Relaxed structures: AuIn8Bi2

Films of AuIn8Bi2 were cut with (001) or (100) faces. Each has the bulk's composition, and bare surfaces. Indices refer to the conventional cell of the ordered crystal (C2/m). The in-plane lattice was held at the bulk's, and all atoms relaxed.

The (001) surface of AuIn8Bi2 (C2/m), 14.5 Å film, relaxed in PBEsol:
22
Lattice="4.8467 0 0 -2.4233 8.8757 0 0 0 26.3423" pbc="T T F"
Bi 2.423 1.307 6.913
In 2.423 4.424 7.718
In 0 6.53 8.032
In 2.423 8.813 8.104
In 0 3.018 9.029
Au 2.423 6.643 9.817
In 2.423 1.23 10.067
In 2.423 4.153 11.027
In 0 6.308 11.263
In 0 0.094 11.576
Bi 0 3.281 12.716
Bi 0 8.199 13.626
In 2.423 2.511 14.766
In 0 5.172 15.079
In 2.423 7.328 15.315
In 0 1.374 16.275
Au 2.423 4.838 16.526
In 0 8.462 17.313
In 2.423 2.668 18.238
In 0 4.951 18.311
In 2.423 7.057 18.624
Bi 0 1.298 19.43

The (100) surface of AuIn8Bi2 (C2/m), 8.5 Å film, relaxed in PBEsol:
11
Lattice="4.8467 0 0 0 7.1991 0 0 0 20.0735" pbc="T T F"
In 0 2.355 6.788
Bi 0 5.956 7.609
In 2.423 0.716 7.689
In 2.423 3.995 7.683
In 0 0.768 10.037
Au 2.423 2.359 10.037
In 0 3.951 10.036
In 2.423 0.724 12.391
In 2.423 4.003 12.384
Bi 0 5.962 12.464
In 0 2.364 13.286
